Relaxed structures: LaLuAl2O6

One point defect at a time was put into LaLuAl2O6: La vacancy; Lu-on-La antisite; Lu vacancy. The perfect cell has 40 atoms. Its lattice was held, and the atoms relaxed.

LaLuAl2O6 (Imm2), relaxed in r2SCAN (VASP):
{"group": "Imm2", "cell": {"a": 5.291, "b": 7.467, "c": 5.296}, "sites": [["Al", "4d", 0, 0.2507, 0.5004], ["La", "2b", 0, 0.5, 0.9987], ["Lu", "2a", 0, 0, 0.0202], ["O", "2a", 0, 0, 0.5935], ["O", "2b", 0, 0.5, 0.4394], ["O", "8e", 0.2384, 0.2079, 0.2368]]}

A neutral La vacancy in LaLuAl2O6 (Imm2), 40-atom cell, spin-polarized, relaxed in r2SCAN (VASP):
{"group": "Fmm2", "cell": {"a": 10.582, "b": 14.935, "c": 10.591}, "sites": [["Al", "8c", 0, 0.1241, 0.4953], ["Al", "8c", 0, 0.1258, 0.006], ["Al", "16e", 0.2447, 0.1212, 0.2474], ["La", "4a", 0, 0, 0.7471], ["La", "8b", 0.25, 0.25, 0.4992], ["Lu", "8c", 0, 0.248, 0.2397], ["Lu", "8d", 0.2416, 0, 0.4891], ["O", "4a", 0, 0, 0.0347], ["O", "4a", 0, 0, 0.5283], ["O", "8b", 0.25, 0.25, 0.2791], ["O", "8c", 0, 0.2493, 0.9525], ["O", "8d", 0.2411, 0, 0.701], ["O", "16e", 0.1184, 0.1454, 0.6323], ["O", "16e", 0.121, 0.1491, 0.1293], ["O", "16e", 0.1299, 0.1011, 0.885], ["O", "16e", 0.1347, 0.1082, 0.3847]]}

A neutral La vacancy in LaLuAl2O6 (Imm2), 40-atom cell, spin-polarized, relaxed in PBEsol (VASP):
{"group": "Fmm2", "cell": {"a": 10.563, "b": 14.909, "c": 10.575}, "sites": [["Al", "8c", 0, 0.1236, 0.0057], ["Al", "8c", 0, 0.1241, 0.4953], ["Al", "16e", 0.2452, 0.1211, 0.248], ["La", "4a", 0, 0, 0.749], ["La", "8b", 0.25, 0.25, 0.4992], ["Lu", "8c", 0, 0.2478, 0.2395], ["Lu", "8d", 0.2432, 0, 0.4886], ["O", "4a", 0, 0, 0.0315], ["O", "4a", 0, 0, 0.5299], ["O", "8b", 0.25, 0.25, 0.2792], ["O", "8c", 0, 0.2489, 0.9514], ["O", "8d", 0.2395, 0, 0.6992], ["O", "16e", 0.1177, 0.1469, 0.6332], ["O", "16e", 0.1214, 0.1495, 0.1293], ["O", "16e", 0.1304, 0.1013, 0.8839], ["O", "16e", 0.1361, 0.1081, 0.3861]]}

A neutral Lu-on-La antisite in LaLuAl2O6 (Imm2), 40-atom cell, relaxed in r2SCAN (VASP):
{"group": "Fmm2", "cell": {"a": 10.582, "b": 14.935, "c": 10.591}, "sites": [["Al", "8c", 0, 0.123, 0.0039], ["Al", "8c", 0, 0.1238, 0.4976], ["Al", "16e", 0.2478, 0.1241, 0.249], ["La", "4a", 0, 0, 0.7505], ["La", "8b", 0.25, 0.25, 0.0014], ["Lu", "4a", 0, 0, 0.2578], ["Lu", "8c", 0, 0.2497, 0.7394], ["Lu", "8d", 0.2479, 0, 0.49], ["O", "4a", 0, 0, 0.0466], ["O", "4a", 0, 0, 0.5324], ["O", "8b", 0.25, 0.25, 0.2819], ["O", "8c", 0, 0.2491, 0.4519], ["O", "8d", 0.2468, 0, 0.202], ["O", "16e", 0.1192, 0.1486, 0.1315], ["O", "16e", 0.1203, 0.1448, 0.6299], ["O", "16e", 0.1257, 0.0991, 0.3753], ["O", "16e", 0.1316, 0.1023, 0.8835]]}

A neutral Lu-on-La antisite in LaLuAl2O6 (Imm2), 40-atom cell, relaxed in PBEsol (VASP):
{"group": "Fmm2", "cell": {"a": 10.563, "b": 14.909, "c": 10.575}, "sites": [["Al", "8c", 0, 0.1231, 0.0037], ["Al", "8c", 0, 0.1241, 0.4976], ["Al", "16e", 0.2481, 0.1242, 0.249], ["La", "4a", 0, 0, 0.7508], ["La", "8b", 0.25, 0.25, 0.0019], ["Lu", "4a", 0, 0, 0.2588], ["Lu", "8c", 0, 0.2497, 0.739], ["Lu", "8d", 0.2478, 0, 0.4896], ["O", "4a", 0, 0, 0.0485], ["O", "4a", 0, 0, 0.5335], ["O", "8b", 0.25, 0.25, 0.2832], ["O", "8c", 0, 0.2492, 0.4504], ["O", "8d", 0.2475, 0, 0.2004], ["O", "16e", 0.1193, 0.1497, 0.1314], ["O", "16e", 0.1201, 0.1458, 0.63], ["O", "16e", 0.1258, 0.0983, 0.3752], ["O", "16e", 0.1317, 0.1014, 0.8836]]}

A neutral Lu vacancy in LaLuAl2O6 (Imm2), 40-atom cell, spin-polarized, relaxed in r2SCAN (VASP):
{"group": "Fmm2", "cell": {"a": 10.582, "b": 14.935, "c": 10.591}, "sites": [["Al", "8c", 0, 0.1251, 0.2495], ["Al", "8c", 0, 0.1265, 0.7482], ["Al", "16e", 0.2493, 0.1228, 0.5018], ["La", "8c", 0, 0.2453, 0.4999], ["La", "8d", 0.2475, 0, 0.2506], ["Lu", "4a", 0, 0, 0.9911], ["Lu", "8b", 0.25, 0.25, 0.2434], ["O", "4a", 0, 0, 0.2054], ["O", "4a", 0, 0, 0.7294], ["O", "8b", 0.25, 0.25, 0.4576], ["O", "8c", 0, 0.2492, 0.7773], ["O", "8d", 0.2321, 0, 0.0275], ["O", "16e", 0.119, 0.1077, 0.8805], ["O", "16e", 0.1269, 0.1147, 0.3733], ["O", "16e", 0.1289, 0.1466, 0.1298], ["O", "16e", 0.1333, 0.1439, 0.6338]]}

A neutral Lu vacancy in LaLuAl2O6 (Imm2), 40-atom cell, spin-polarized, relaxed in PBEsol (VASP):
{"group": "Fmm2", "cell": {"a": 10.563, "b": 14.909, "c": 10.575}, "sites": [["Al", "8c", 0, 0.1244, 0.7478], ["Al", "8c", 0, 0.1246, 0.2502], ["Al", "16e", 0.249, 0.1234, 0.5013], ["La", "8c", 0, 0.2454, 0.5003], ["La", "8d", 0.2483, 0, 0.2513], ["Lu", "4a", 0, 0, 0.9883], ["Lu", "8b", 0.25, 0.25, 0.2446], ["O", "4a", 0, 0, 0.2034], ["O", "4a", 0, 0, 0.731], ["O", "8b", 0.25, 0.25, 0.4571], ["O", "8c", 0, 0.2485, 0.7782], ["O", "8d", 0.2316, 0, 0.0281], ["O", "16e", 0.119, 0.1078, 0.8817], ["O", "16e", 0.1286, 0.1478, 0.1294], ["O", "16e", 0.1286, 0.1147, 0.3718], ["O", "16e", 0.1339, 0.1447, 0.6341]]}
